Relaxed structures: Pb2Cd6S7Se

In Pb2Cd6S7Se, every Pb atom was replaced by Mg, Zn, Sn or Hg. Each began in the structure of Pb2Cd6S7Se, and the atoms and the lattice relaxed within its symmetry.

Pb2Cd6S7Se (P3m1), unstable to distortion according to a learned potential, relaxed in PBEsol (VASP):
{"group": "P3m1", "cell": {"a": 4.188, "c": 28.817}, "sites": [["Cd", "1a", 0, 0, 0.1282], ["Cd", "1a", 0, 0, 0.6231], ["Cd", "1c", "2/3", "1/3", 0.0141], ["Cd", "1c", "2/3", "1/3", 0.2428], ["Cd", "1c", "2/3", "1/3", 0.5089], ["Cd", "1c", "2/3", "1/3", 0.7376], ["Pb", "1a", 0, 0, 0.3777], ["Pb", "1a", 0, 0, 0.8725], ["S", "1a", 0, 0, 0.2172], ["S", "1a", 0, 0, 0.4817], ["S", "1a", 0, 0, 0.7121], ["S", "1c", "2/3", "1/3", 0.1026], ["S", "1c", "2/3", "1/3", 0.3316], ["S", "1c", "2/3", "1/3", 0.5976], ["S", "1c", "2/3", "1/3", 0.8264], ["Se", "1a", 0, 0, 0.9799]]}

Mg2Cd6S7Se (P3m1), relaxed in PBEsol (VASP):
{"group": "P3m1", "cell": {"a": 4.125, "c": 26.773}, "sites": [["Cd", "1a", 0, 0, 0.1287], ["Cd", "1a", 0, 0, 0.6229], ["Cd", "1c", "2/3", "1/3", 0.0035], ["Cd", "1c", "2/3", "1/3", 0.2546], ["Cd", "1c", "2/3", "1/3", 0.4973], ["Cd", "1c", "2/3", "1/3", 0.749], ["Mg", "1a", 0, 0, 0.3747], ["Mg", "1a", 0, 0, 0.8688], ["S", "1a", 0, 0, 0.2233], ["S", "1a", 0, 0, 0.4662], ["S", "1a", 0, 0, 0.7176], ["S", "1c", "2/3", "1/3", 0.0977], ["S", "1c", "2/3", "1/3", 0.3491], ["S", "1c", "2/3", "1/3", 0.5919], ["S", "1c", "2/3", "1/3", 0.8435], ["Se", "1a", 0, 0, 0.9651]]}

Zn2Cd6S7Se (P3m1), relaxed in PBEsol (VASP):
{"group": "P3m1", "cell": {"a": 4.052, "c": 26.767}, "sites": [["Cd", "1a", 0, 0, 0.1292], ["Cd", "1a", 0, 0, 0.6239], ["Cd", "1c", "2/3", "1/3", 0.0018], ["Cd", "1c", "2/3", "1/3", 0.2573], ["Cd", "1c", "2/3", "1/3", 0.496], ["Cd", "1c", "2/3", "1/3", 0.7519], ["S", "1a", 0, 0, 0.2233], ["S", "1a", 0, 0, 0.4625], ["S", "1a", 0, 0, 0.7179], ["S", "1c", "2/3", "1/3", 0.0954], ["S", "1c", "2/3", "1/3", 0.3517], ["S", "1c", "2/3", "1/3", 0.59], ["S", "1c", "2/3", "1/3", 0.8463], ["Se", "1a", 0, 0, 0.9611], ["Zn", "1a", 0, 0, 0.3757], ["Zn", "1a", 0, 0, 0.8699]]}

Sn2Cd6S7Se (P3m1), unstable to distortion according to a learned potential, relaxed in PBEsol (VASP):
{"group": "P3m1", "cell": {"a": 4.167, "c": 28.779}, "sites": [["Cd", "1a", 0, 0, 0.1283], ["Cd", "1a", 0, 0, 0.6231], ["Cd", "1c", "2/3", "1/3", 0.0136], ["Cd", "1c", "2/3", "1/3", 0.2436], ["Cd", "1c", "2/3", "1/3", 0.5083], ["Cd", "1c", "2/3", "1/3", 0.7386], ["S", "1a", 0, 0, 0.2174], ["S", "1a", 0, 0, 0.4805], ["S", "1a", 0, 0, 0.7123], ["S", "1c", "2/3", "1/3", 0.1022], ["S", "1c", "2/3", "1/3", 0.3329], ["S", "1c", "2/3", "1/3", 0.5971], ["S", "1c", "2/3", "1/3", 0.8278], ["Se", "1a", 0, 0, 0.9787], ["Sn", "1a", 0, 0, 0.3774], ["Sn", "1a", 0, 0, 0.8722]]}

Hg2Cd6S7Se (P3m1), relaxed in PBEsol (VASP):
{"group": "P3m1", "cell": {"a": 4.162, "c": 27.099}, "sites": [["Cd", "1a", 0, 0, 0.1283], ["Cd", "1a", 0, 0, 0.623], ["Cd", "1c", "2/3", "1/3", 0.0053], ["Cd", "1c", "2/3", "1/3", 0.2513], ["Cd", "1c", "2/3", "1/3", 0.4998], ["Cd", "1c", "2/3", "1/3", 0.7461], ["Hg", "1a", 0, 0, 0.376], ["Hg", "1a", 0, 0, 0.8707], ["S", "1a", 0, 0, 0.2217], ["S", "1a", 0, 0, 0.4702], ["S", "1a", 0, 0, 0.7165], ["S", "1c", "2/3", "1/3", 0.0985], ["S", "1c", "2/3", "1/3", 0.3449], ["S", "1c", "2/3", "1/3", 0.5933], ["S", "1c", "2/3", "1/3", 0.8397], ["Se", "1a", 0, 0, 0.9687]]}

Hg2Cd6S7Se (P3m1), held on the lattice of Pb2Cd6S7Se, relaxed in r2SCAN (VASP):
{"group": "P3m1", "cell": {"a": 4.225, "c": 29.079}, "sites": [["Cd", "1a", 0, 0, 0.1291], ["Cd", "1a", 0, 0, 0.6242], ["Cd", "1c", "2/3", "1/3", 0.0059], ["Cd", "1c", "2/3", "1/3", 0.2524], ["Cd", "1c", "2/3", "1/3", 0.5008], ["Cd", "1c", "2/3", "1/3", 0.7474], ["Hg", "1a", 0, 0, 0.3774], ["Hg", "1a", 0, 0, 0.8725], ["S", "1a", 0, 0, 0.2203], ["S", "1a", 0, 0, 0.4691], ["S", "1a", 0, 0, 0.7154], ["S", "1c", "2/3", "1/3", 0.097], ["S", "1c", "2/3", "1/3", 0.3437], ["S", "1c", "2/3", "1/3", 0.5921], ["S", "1c", "2/3", "1/3", 0.8387], ["Se", "1a", 0, 0, 0.9681]]}

Hg2Cd6S7Se (P3m1), held on the lattice of Pb2Cd6S7Se, relaxed in PBEsol (VASP):
{"group": "P3m1", "cell": {"a": 4.188, "c": 28.818}, "sites": [["Cd", "1a", 0, 0, 0.1293], ["Cd", "1a", 0, 0, 0.6241], ["Cd", "1c", "2/3", "1/3", 0.0061], ["Cd", "1c", "2/3", "1/3", 0.2525], ["Cd", "1c", "2/3", "1/3", 0.5007], ["Cd", "1c", "2/3", "1/3", 0.7474], ["Hg", "1a", 0, 0, 0.3773], ["Hg", "1a", 0, 0, 0.8723], ["S", "1a", 0, 0, 0.2204], ["S", "1a", 0, 0, 0.4689], ["S", "1a", 0, 0, 0.7153], ["S", "1c", "2/3", "1/3", 0.0971], ["S", "1c", "2/3", "1/3", 0.3438], ["S", "1c", "2/3", "1/3", 0.592], ["S", "1c", "2/3", "1/3", 0.8388], ["Se", "1a", 0, 0, 0.9679]]}
